Relaxed structures: VRu

The amount of In in VRu was varied, by putting it in place of one V atom in cells of 32, 16 and 8 atoms. In each cell the atoms and the lattice relaxed.

VRu (Pm-3m), relaxed in WC (GPAW):
{"group": "Pm-3m", "cell": {"a": 2.979}, "sites": [["Ru", "1b", 0.5, 0.5, 0.5], ["V", "1a", 0, 0, 0]]}

In substituting for V in VRu (Pm-3m), 6.25% In, relaxed in r2SCAN (our DFT code):
{"group": "Fm-3m", "cell": {"a": 12.006}, "sites": [["In", "4a", 0, 0, 0], ["Ru", "32f", 0.1222, 0.1222, 0.3778], ["Ru", "32f", 0.1297, 0.1297, 0.1297], ["V", "4b", 0, 0, 0.5], ["V", "8c", 0.25, 0.25, 0.25], ["V", "24d", 0, 0.25, 0.25], ["V", "24e", 0, 0, 0.2485]]}

In substituting for V in VRu (Pm-3m), 6.25% In, relaxed in PBEsol (our DFT code):
{"group": "Fm-3m", "cell": {"a": 11.941}, "sites": [["In", "4a", 0, 0, 0], ["Ru", "32f", 0.1223, 0.1223, 0.3777], ["Ru", "32f", 0.1295, 0.1295, 0.1295], ["V", "4b", 0, 0, 0.5], ["V", "8c", 0.25, 0.25, 0.25], ["V", "24d", 0, 0.25, 0.25], ["V", "24e", 0, 0, 0.2487]]}

In substituting for V in VRu (Pm-3m), 6.25% In, relaxed in HSE06 (our DFT code):
{"group": "Fm-3m", "cell": {"a": 11.96}, "sites": [["In", "4a", 0, 0, 0], ["Ru", "32f", 0.1213, 0.1213, 0.3787], ["Ru", "32f", 0.1317, 0.1317, 0.1317], ["V", "4b", 0, 0, 0.5], ["V", "8c", 0.25, 0.25, 0.25], ["V", "24d", 0, 0.25, 0.25], ["V", "24e", 0, 0, 0.2455]]}

In substituting for V in VRu (Pm-3m), 12.5% In, spin-polarized, relaxed in r2SCAN (our DFT code):
{"group": "Pm-3m", "cell": {"a": 6.05}, "sites": [["In", "1a", 0, 0, 0], ["Ru", "8g", 0.258, 0.258, 0.258], ["V", "1b", 0.5, 0.5, 0.5], ["V", "3c", 0, 0.5, 0.5], ["V", "3d", 0, 0, 0.5]]}

In substituting for V in VRu (Pm-3m), 12.5% In, spin-polarized, relaxed in PBEsol (our DFT code):
{"group": "Pm-3m", "cell": {"a": 6.001}, "sites": [["In", "1a", 0, 0, 0], ["Ru", "8g", 0.2564, 0.2564, 0.2564], ["V", "1b", 0.5, 0.5, 0.5], ["V", "3c", 0, 0.5, 0.5], ["V", "3d", 0, 0, 0.5]]}

In substituting for V in VRu (Pm-3m), 12.5% In, spin-polarized, relaxed in HSE06 (our DFT code):
{"group": "Pm-3m", "cell": {"a": 6.054}, "sites": [["In", "1a", 0, 0, 0], ["Ru", "8g", 0.2601, 0.2601, 0.2601], ["V", "1b", 0.5, 0.5, 0.5], ["V", "3c", 0, 0.5, 0.5], ["V", "3d", 0, 0, 0.5]]}

In substituting for V in VRu (Pm-3m), 25% In, spin-polarized, relaxed in r2SCAN (our DFT code):
{"group": "Im-3m", "cell": {"a": 6.102}, "sites": [["In", "2a", 0, 0, 0], ["Ru", "8c", 0.25, 0.25, 0.25], ["V", "6b", 0, 0, 0.5]]}

In substituting for V in VRu (Pm-3m), 25% In, spin-polarized, relaxed in PBEsol (our DFT code):
{"group": "Im-3m", "cell": {"a": 6.056}, "sites": [["In", "2a", 0, 0, 0], ["Ru", "8c", 0.25, 0.25, 0.25], ["V", "6b", 0, 0, 0.5]]}

In substituting for V in VRu (Pm-3m), 25% In, spin-polarized, relaxed in WC (GPAW):
{"group": "Im-3m", "cell": {"a": 6.072}, "sites": [["In", "2a", 0, 0, 0], ["Ru", "8c", 0.25, 0.25, 0.25], ["V", "6b", 0, 0, 0.5]]}

In substituting for V in VRu (Pm-3m), 25% In, spin-polarized, relaxed in HSE06 (our DFT code):
{"group": "Im-3m", "cell": {"a": 6.101}, "sites": [["In", "2a", 0, 0, 0], ["Ru", "8c", 0.25, 0.25, 0.25], ["V", "6b", 0, 0, 0.5]]}
